Relaxed structures: Mg2Cu3Ge

In Mg2Cu3Ge, every Mg atom was replaced by Al, Zn or Ag. Each began in the structure of Mg2Cu3Ge, and the atoms and the lattice relaxed within its symmetry.

Mg2Cu3Ge (R-3m), relaxed in LDA (VASP):
{"group": "R-3m", "cell": {"a": 4.947, "c": 11.873}, "sites": [["Cu", "9d", 0, 0.5, 0.5], ["Ge", "3a", 0, 0, 0], ["Mg", "6c", 0, 0, 0.3762]]}

Mg2Cu3Ge (R-3m), relaxed in SG4 (VASP):
{"group": "R-3m", "cell": {"a": 5.006, "c": 11.995}, "sites": [["Cu", "9d", 0, 0.5, 0.5], ["Ge", "3a", 0, 0, 0], ["Mg", "6c", 0, 0, 0.3759]]}

Mg2Cu3Ge (R-3m), relaxed in r2SCAN+SOC (our DFT code):
{"group": "R-3m", "cell": {"a": 5.012, "c": 12.011}, "sites": [["Cu", "9d", 0, 0.5, 0.5], ["Ge", "3a", 0, 0, 0], ["Mg", "6c", 0, 0, 0.376]]}

Al2Cu3Ge (R-3m), unstable to distortion according to a learned potential, relaxed in PBEsol (our DFT code):
{"group": "R-3m", "cell": {"a": 4.929, "c": 11.715}, "sites": [["Al", "6c", 0, 0, 0.3754], ["Cu", "9d", 0, 0.5, 0.5], ["Ge", "3a", 0, 0, 0]]}

Al2Cu3Ge (R-3m), unstable to distortion according to a learned potential, relaxed in LDA (VASP):
{"group": "R-3m", "cell": {"a": 4.889, "c": 11.645}, "sites": [["Al", "6c", 0, 0, 0.3757], ["Cu", "9d", 0, 0.5, 0.5], ["Ge", "3a", 0, 0, 0]]}

Al2Cu3Ge (R-3m), unstable to distortion according to a learned potential, relaxed in SG4 (VASP):
{"group": "R-3m", "cell": {"a": 4.932, "c": 11.723}, "sites": [["Al", "6c", 0, 0, 0.3753], ["Cu", "9d", 0, 0.5, 0.5], ["Ge", "3a", 0, 0, 0]]}

Al2Cu3Ge (R-3m), unstable to distortion according to a learned potential, relaxed in r2SCAN+SOC (our DFT code):
{"group": "R-3m", "cell": {"a": 4.945, "c": 11.642}, "sites": [["Al", "6c", 0, 0, 0.3751], ["Cu", "9d", 0, 0.5, 0.5], ["Ge", "3a", 0, 0, 0]]}

Zn2Cu3Ge (R-3m), unstable to distortion according to a learned potential, relaxed in PBEsol (our DFT code):
{"group": "R-3m", "cell": {"a": 4.908, "c": 11.438}, "sites": [["Cu", "9d", 0, 0.5, 0.5], ["Ge", "3a", 0, 0, 0], ["Zn", "6c", 0, 0, 0.3783]]}

Zn2Cu3Ge (R-3m), unstable to distortion according to a learned potential, relaxed in LDA (VASP):
{"group": "R-3m", "cell": {"a": 4.858, "c": 11.348}, "sites": [["Cu", "9d", 0, 0.5, 0.5], ["Ge", "3a", 0, 0, 0], ["Zn", "6c", 0, 0, 0.3789]]}

Zn2Cu3Ge (R-3m), unstable to distortion according to a learned potential, relaxed in SG4 (VASP):
{"group": "R-3m", "cell": {"a": 4.91, "c": 11.465}, "sites": [["Cu", "9d", 0, 0.5, 0.5], ["Ge", "3a", 0, 0, 0], ["Zn", "6c", 0, 0, 0.3781]]}

Zn2Cu3Ge (R-3m), unstable to distortion according to a learned potential, relaxed in r2SCAN+SOC (our DFT code):
{"group": "R-3m", "cell": {"a": 4.928, "c": 11.454}, "sites": [["Cu", "9d", 0, 0.5, 0.5], ["Ge", "3a", 0, 0, 0], ["Zn", "6c", 0, 0, 0.3783]]}

Ag2Cu3Ge (R-3m), relaxed in PBEsol (our DFT code):
{"group": "R-3m", "cell": {"a": 4.962, "c": 11.633}, "sites": [["Ag", "6c", 0, 0, 0.3767], ["Cu", "9d", 0, 0.5, 0.5], ["Ge", "3a", 0, 0, 0]]}

Ag2Cu3Ge (R-3m), relaxed in LDA (VASP):
{"group": "R-3m", "cell": {"a": 4.906, "c": 11.549}, "sites": [["Ag", "6c", 0, 0, 0.377], ["Cu", "9d", 0, 0.5, 0.5], ["Ge", "3a", 0, 0, 0]]}

Ag2Cu3Ge (R-3m), relaxed in SG4 (VASP):
{"group": "R-3m", "cell": {"a": 4.961, "c": 11.658}, "sites": [["Ag", "6c", 0, 0, 0.3766], ["Cu", "9d", 0, 0.5, 0.5], ["Ge", "3a", 0, 0, 0]]}

Ag2Cu3Ge (R-3m), relaxed in r2SCAN+SOC (our DFT code):
{"group": "R-3m", "cell": {"a": 5.006, "c": 11.689}, "sites": [["Ag", "6c", 0, 0, 0.3769], ["Cu", "9d", 0, 0.5, 0.5], ["Ge", "3a", 0, 0, 0]]}

Zn2Cu3Ge (R-3m), held on the lattice of Mg2Cu3Ge, relaxed in r2SCAN (our DFT code):
{"group": "R-3m", "cell": {"a": 5.014, "c": 12.014}, "sites": [["Cu", "9d", 0, 0.5, 0.5], ["Ge", "3a", 0, 0, 0], ["Zn", "6c", 0, 0, 0.3811]]}

Zn2Cu3Ge (R-3m), held on the lattice of Mg2Cu3Ge, relaxed in PBEsol (our DFT code):
{"group": "R-3m", "cell": {"a": 5.001, "c": 11.979}, "sites": [["Cu", "9d", 0, 0.5, 0.5], ["Ge", "3a", 0, 0, 0], ["Zn", "6c", 0, 0, 0.3807]]}

Zn2Cu3Ge (R-3m), held on the lattice of Mg2Cu3Ge, relaxed in LDA (VASP):
{"group": "R-3m", "cell": {"a": 4.947, "c": 11.873}, "sites": [["Cu", "9d", 0, 0.5, 0.5], ["Ge", "3a", 0, 0, 0], ["Zn", "6c", 0, 0, 0.3819]]}

Zn2Cu3Ge (R-3m), held on the lattice of Mg2Cu3Ge, relaxed in SG4 (VASP):
{"group": "R-3m", "cell": {"a": 5.006, "c": 11.995}, "sites": [["Cu", "9d", 0, 0.5, 0.5], ["Ge", "3a", 0, 0, 0], ["Zn", "6c", 0, 0, 0.3798]]}

Zn2Cu3Ge (R-3m), held on the lattice of Mg2Cu3Ge, relaxed in r2SCAN+SOC (our DFT code):
{"group": "R-3m", "cell": {"a": 5.012, "c": 12.011}, "sites": [["Cu", "9d", 0, 0.5, 0.5], ["Ge", "3a", 0, 0, 0], ["Zn", "6c", 0, 0, 0.3812]]}
